Orthorhombic W3Ta3Al2 from first principles

W3Ta3Al2 was modelled from W3Mo3Al2 (Pmm2) by replacing Mo by Ta.

r2SCAN: meta-GGA DFT (our DFT code), gave the structure
HSE06: hybrid DFT (our DFT code), relaxed for itself
PBEsol: plane-wave DFT (our DFT code), relaxed for itself

Computing times, on virtual CPUs of a shared Intel Xeon server
Method | k-points | One run
r2SCAN (our DFT code) | 7×7×7 | 1.9 min on 1 CPU
PBEsol (our DFT code) | 7×7×7 | 1.8 min on 1 CPU
MS1 (VASP) | 7×7×7 | not given
r2SCAN+SOC (our DFT code) | 7×7×7 | 2.6 min on 2 CPUs
HSE06 (our DFT code) | 6×6×6 | 2.9 min on 4 CPUs
One run is the wall time to compute the 8-atom cell from scratch, at fixed geometry with those k-points, plus any analysis of its bands, orbitals and charges, which differs between methods.

r2SCAN: This metal's shear constants change too much with the k-mesh or smearing to give. HSE06 tends to make a metal's bands too wide and its moments too large, so a GGA is often nearer to measurement. The density of states is a broadened average over interpolated bands, and can be 20% or more from the value at the Fermi level itself.

The crystal is orthorhombic (Pmm2). Its primitive cell in JSON:
{"lattice_angstrom": [[5.0662, 0.0, 0.0], [0.0, 5.0745, 0.0], [0.0, 0.0, 5.0647]], "species": ["Al", "Al", "Ta", "Ta", "Ta", "W", "W", "W"], "fractional": [[0.0, 0.5, 0.2496], [0.5, 0.0, 0.7512], [0.0, 0.0, 0.4996], [0.251, 0.5, 0.751], [0.749, 0.5, 0.751], [0.0, 0.0, 0.9986], [0.5, 0.2514, 0.2482], [0.5, 0.7486, 0.2482]]}

Property | r2SCAN | HSE06 | PBEsol
Formation energy (eV/atom) | −0.136 | −0.126 | −0.110
Volume per atom (Å³) | 16.28 | 16.24 | 16.05
Bulk modulus (GPa) | 224 | n/a | 226
Density of states within 0.4 eV of E_F (states/eV per atom) | 0.83 | 0.69 | 0.86
Shear modulus (GPa) | n/a | n/a | 91

It has no band gap in r2SCAN, and the states at the Fermi level are mainly Ta d and W d. It has none in HSE06 either. The force field EAM disagrees on the volume per atom, giving 17.57 Å³.

At 0 K, PBEsol finds no imaginary vibration at the zone centre, though HSE06 finds it unstable, with imaginary vibration at the zone centre (down to 59i cm⁻¹).